Relaxed structures: HfTiI6

One point defect at a time was put into HfTiI6: I vacancy; Ar interstitial. The perfect cell has 24 atoms. Its lattice was held, and the atoms relaxed.

HfTiI6 (P-31m), spin-polarized, relaxed in r2SCAN+rVV10:
{"group": "P-31m", "cell": {"a": 7.217, "c": 6.526}, "sites": [["Hf", "1a", 0, 0, 0], ["I", "6k", 0, 0.3225, 0.2527], ["Ti", "1b", 0, 0, 0.5]]}

HfTiI6 (P-31m), spin-polarized, relaxed in rVV10:
{"group": "P-31m", "cell": {"a": 7.193, "c": 6.552}, "sites": [["Hf", "1a", 0, 0, 0], ["I", "6k", 0, 0.3281, 0.254], ["Ti", "1b", 0, 0, 0.5]]}

A neutral I vacancy in HfTiI6 (P-31m), 24-atom cell, spin-polarized, relaxed in r2SCAN+rVV10:
23
Lattice="3.6083 -6.2497 -6.5256 -7.2166 0 -6.5256 3.6083 6.2497 -6.5256" pbc="T T T"
Ti -0.26 0 -16.171
I 4.685 0 -14.943
I 1.159 -1.975 -14.73
I 1.159 1.975 -14.73
I -2.406 -4.286 -14.629
I -2.406 4.286 -14.629
I -2.446 0 -14.528
Hf -0.005 0 -12.978
I -1.103 -2.058 -11.396
I 2.358 0 -11.411
I -1.103 2.058 -11.396
Ti 0.028 0 -9.726
I 1.212 -2.02 -8.121
I -2.293 0 -8.122
I 1.212 2.02 -8.121
Hf 0.045 0 -6.448
I 2.578 -4.267 -4.951
I 2.578 4.267 -4.951
I -1.103 -2.075 -4.895
I -1.103 2.075 -4.895
I 2.389 0 -4.836
Ti 0.008 0 -3.308
Hf -0.332 0 -0.345

A neutral I vacancy in HfTiI6 (P-31m), 24-atom cell, spin-polarized, relaxed in rVV10 (doubtful):
23
Lattice="3.5965 -6.2294 -6.5518 -7.1931 0 -6.5518 3.5965 6.2294 -6.5518" pbc="T T T"
Ti -0.223 0 -16.154
I 4.652 0 -14.984
I 1.204 -2.005 -14.802
I 1.204 2.005 -14.802
I -2.369 -4.248 -14.682
I -2.369 4.248 -14.682
I -2.479 0 -14.626
Hf 6.872 0 -13.39
Hf -0.023 0 -13.031
I 2.4 0 -11.454
I -1.126 -2.114 -11.441
I -1.126 2.114 -11.441
Ti 0.023 0 -9.909
I 1.206 -2.024 -8.201
I -2.301 0 -8.207
I 1.206 2.024 -8.201
Hf 0.039 0 -6.487
I 2.537 -4.227 -4.912
I -1.118 -2.091 -4.896
I -1.118 2.091 -4.896
I 2.537 4.227 -4.912
I 2.402 0 -4.847
Ti -0.004 0 -3.296

A neutral Ar interstitial in HfTiI6 (P-31m), 24-atom cell, spin-polarized, relaxed in r2SCAN+rVV10:
{"group": "R32", "cell": {"a": 12.499, "c": 19.577}, "sites": [["Ar", "3a", 0, 0, 0], ["Hf", "9e", 0, 0.6761, 0.5], ["I", "18f", 0.077, 0.5334, 0.7506], ["I", "18f", 0.0993, 0.8774, 0.7549], ["I", "18f", 0.1095, 0.8885, 0.4136], ["Ti", "9d", 0, 0.6626, 0]]}

A neutral Ar interstitial in HfTiI6 (P-31m), 24-atom cell, spin-polarized, relaxed in rVV10 (doubtful):
{"group": "R32", "cell": {"a": 12.459, "c": 19.655}, "sites": [["Ar", "3a", 0, 0, 0], ["Hf", "9e", 0, 0.6746, 0.5], ["I", "18f", 0.0778, 0.5315, 0.75], ["I", "18f", 0.1023, 0.8812, 0.7531], ["I", "18f", 0.1094, 0.2199, 0.4123], ["Ti", "9d", 0, 0.6624, 0]]}
